Relaxed structures: ThPt2B2C

Films of ThPt2B2C with (100) faces were cut to different thicknesses. Each has the bulk's composition, and bare surfaces. Indices refer to the conventional cell of the ordered crystal (I4/mmm). The in-plane lattice was held at the bulk's, and all atoms relaxed.

ThPt2B2C (I4/mmm), relaxed in r2SCAN:
{"group": "I4/mmm", "cell": {"a": 3.825, "c": 10.919}, "sites": [["B", "4e", 0, 0, 0.3635], ["C", "2b", 0, 0, 0.5], ["Pt", "4d", 0, 0.5, 0.25], ["Th", "2a", 0, 0, 0]]}

ThPt2B2C (I4/mmm), relaxed in PBEsol:
{"group": "I4/mmm", "cell": {"a": 3.8, "c": 10.848}, "sites": [["B", "4e", 0, 0, 0.3625], ["C", "2b", 0, 0, 0.5], ["Pt", "4d", 0, 0.5, 0.25], ["Th", "2a", 0, 0, 0]]}

The (100) surface of ThPt2B2C (I4/mmm), 3.8 Å film, relaxed in r2SCAN:
12
Lattice="10.9195 0 0 0 3.8255 0 0 0 14.9" pbc="T T F"
B 1.512 1.913 6.358
B 9.408 1.913 6.358
Pt 2.49 0 6.516
Pt 8.43 0 6.516
C 0 1.913 6.513
Th 5.46 1.913 6.96
Th 0 0 7.939
C 5.46 0 8.387
Pt 2.97 1.913 8.384
Pt 7.949 1.913 8.384
B 3.948 0 8.542
B 6.972 0 8.542

The (100) surface of ThPt2B2C (I4/mmm), 3.8 Å film, relaxed in PBEsol:
12
Lattice="10.8476 0 0 0 3.7998 0 0 0 14.9" pbc="T T F"
B 1.519 1.9 6.439
B 9.328 1.9 6.439
Pt 2.516 0 6.521
Pt 8.331 0 6.521
C 0 1.9 6.546
Th 5.424 1.9 6.923
Th 0 0 7.977
C 5.424 0 8.354
Pt 2.907 1.9 8.379
Pt 7.94 1.9 8.379
B 3.904 0 8.461
B 6.943 0 8.461

The (100) surface of ThPt2B2C (I4/mmm), 5.7 Å film, relaxed in r2SCAN:
18
Lattice="10.9195 0 0 0 3.8255 0 0 0 16.8" pbc="T T F"
B 1.468 1.913 6.417
B 9.452 1.913 6.417
Pt 2.53 0 6.527
Pt 8.389 0 6.527
C 0 1.913 6.56
Th 5.46 1.913 6.678
Th 0 0 8.4
B 3.905 0 8.4
C 5.46 0 8.4
B 7.015 0 8.4
Pt 2.932 1.913 8.4
Pt 7.987 1.913 8.4
Th 5.46 1.913 10.122
C 0 1.913 10.24
Pt 2.53 0 10.273
Pt 8.389 0 10.273
B 1.468 1.913 10.383
B 9.452 1.913 10.383

The (100) surface of ThPt2B2C (I4/mmm), 5.7 Å film, relaxed in PBEsol:
18
Lattice="10.8476 0 0 0 3.7998 0 0 0 16.8" pbc="T T F"
Pt 2.547 0 6.528
Pt 8.3 0 6.528
B 1.475 1.9 6.473
B 9.372 1.9 6.473
C 0 1.9 6.572
Th 5.424 1.9 6.694
Th 0 0 8.4
B 3.868 0 8.4
C 5.424 0 8.4
B 6.979 0 8.4
Pt 2.864 1.9 8.4
Pt 7.984 1.9 8.4
Th 5.424 1.9 10.106
C 0 1.9 10.228
Pt 2.547 0 10.272
Pt 8.3 0 10.272
B 1.475 1.9 10.326
B 9.372 1.9 10.326

The (100) surface of ThPt2B2C (I4/mmm), 7.6 Å film, relaxed in r2SCAN:
24
Lattice="10.9195 0 0 0 3.8255 0 0 0 18.6999" pbc="T T F"
B 1.478 1.913 6.34
B 9.442 1.913 6.34
Pt 2.522 0 6.51
Pt 8.398 0 6.51
C 0 1.913 6.535
Th 5.46 1.913 6.696
Th 0 0 8.269
C 5.46 0 8.291
B 3.935 0 8.354
B 6.984 0 8.354
Pt 2.894 1.913 8.411
Pt 8.026 1.913 8.411
Pt 2.566 0 10.289
Pt 8.353 0 10.289
B 1.524 1.913 10.346
B 9.395 1.913 10.346
C 0 1.913 10.409
Th 5.46 1.913 10.431
Th 0 0 12.004
C 5.46 0 12.165
Pt 2.938 1.913 12.19
Pt 7.982 1.913 12.19
B 3.982 0 12.36
B 6.938 0 12.36

The (100) surface of ThPt2B2C (I4/mmm), 7.6 Å film, relaxed in PBEsol:
24
Lattice="10.8476 0 0 0 3.7998 0 0 0 18.6999" pbc="T T F"
B 1.484 1.9 6.407
B 9.363 1.9 6.407
Pt 2.535 0 6.521
Pt 8.313 0 6.521
C 0 1.9 6.544
Th 5.424 1.9 6.732
Th 0 0 8.295
C 5.424 0 8.332
B 3.897 0 8.368
B 6.95 0 8.368
Pt 2.828 1.9 8.411
Pt 8.02 1.9 8.411
Pt 2.596 0 10.289
Pt 8.252 0 10.289
B 1.527 1.9 10.332
B 9.321 1.9 10.332
C 0 1.9 10.368
Th 5.424 1.9 10.405
Th 0 0 11.968
C 5.424 0 12.156
Pt 2.889 1.9 12.179
Pt 7.958 1.9 12.179
B 3.94 0 12.293
B 6.908 0 12.293
